Relaxed structures: NbSn2S6

Sheets with different numbers of (0001) layers were taken from layered NbSn2S6, stacked as in the bulk. Each sheet stands free in vacuum, and its atoms and in-plane lattice relaxed.

A sheet of NbSn2S6 (R-3), 1 layer, relaxed in r2SCAN+D3(BJ):
9
Lattice="6.3404 0 0 -3.1702 5.491 0 0 0 15.9032" pbc="T T F"
S 2.034 0 6.522
S -1.017 1.761 6.522
S 2.153 3.729 6.522
Nb 0 0 7.952
Sn 3.17 1.83 7.952
Sn 0 3.661 7.952
S 4.306 0 9.381
S 1.017 1.761 9.381
S -2.153 3.729 9.381

A sheet of NbSn2S6 (R-3), 1 layer, relaxed in rVV10:
9
Lattice="6.4517 0 0 -3.2259 5.5874 0 0 0 15.9032" pbc="T T F"
S 2.044 0 6.496
S -1.022 1.77 6.496
S 2.204 3.818 6.496
Nb 0 0 7.952
Sn 3.226 1.862 7.952
Sn 0 3.725 7.952
S 4.408 0 9.407
S 1.022 1.77 9.407
S -2.204 3.818 9.407

A sheet of NbSn2S6 (R-3), 2 layers, relaxed in r2SCAN+D3(BJ):
18
Lattice="6.3433 0 0 -3.1716 5.4934 0 0 0 21.6453" pbc="T T F"
S -0.974 1.689 6.475
S 2.196 3.805 6.475
S -1.221 5.493 6.475
Sn 3.172 1.831 7.745
Sn 0 3.662 7.742
Nb 0 0 8.212
S 1.047 1.817 9.324
S -2.121 3.678 9.324
S 1.074 5.492 9.324
S -1.047 1.845 12.321
S 2.097 3.664 12.321
S -1.05 5.478 12.321
Nb 0 3.662 13.434
Sn 0 0 13.903
Sn 3.172 1.831 13.9
S 0.974 1.973 15.17
S -1.95 3.663 15.17
S 0.976 5.351 15.17

A sheet of NbSn2S6 (R-3), 2 layers, relaxed in rVV10:
18
Lattice="6.4622 0 0 -3.2311 5.5964 0 0 0 21.6453" pbc="T T F"
S -0.971 1.688 6.461
S 2.255 3.912 6.461
S -1.284 5.593 6.461
Sn 3.231 1.865 7.721
Sn 0 3.731 7.721
Nb 0 0 8.27
S 1.055 1.83 9.371
S -2.174 3.768 9.371
S 1.119 5.595 9.371
S -1.055 1.901 12.274
S 2.112 3.733 12.274
S -1.058 5.56 12.274
Nb 0 3.731 13.375
Sn 0 0 13.925
Sn 3.231 1.865 13.925
S 0.971 2.043 15.185
S -1.947 3.734 15.185
S 0.976 5.416 15.185
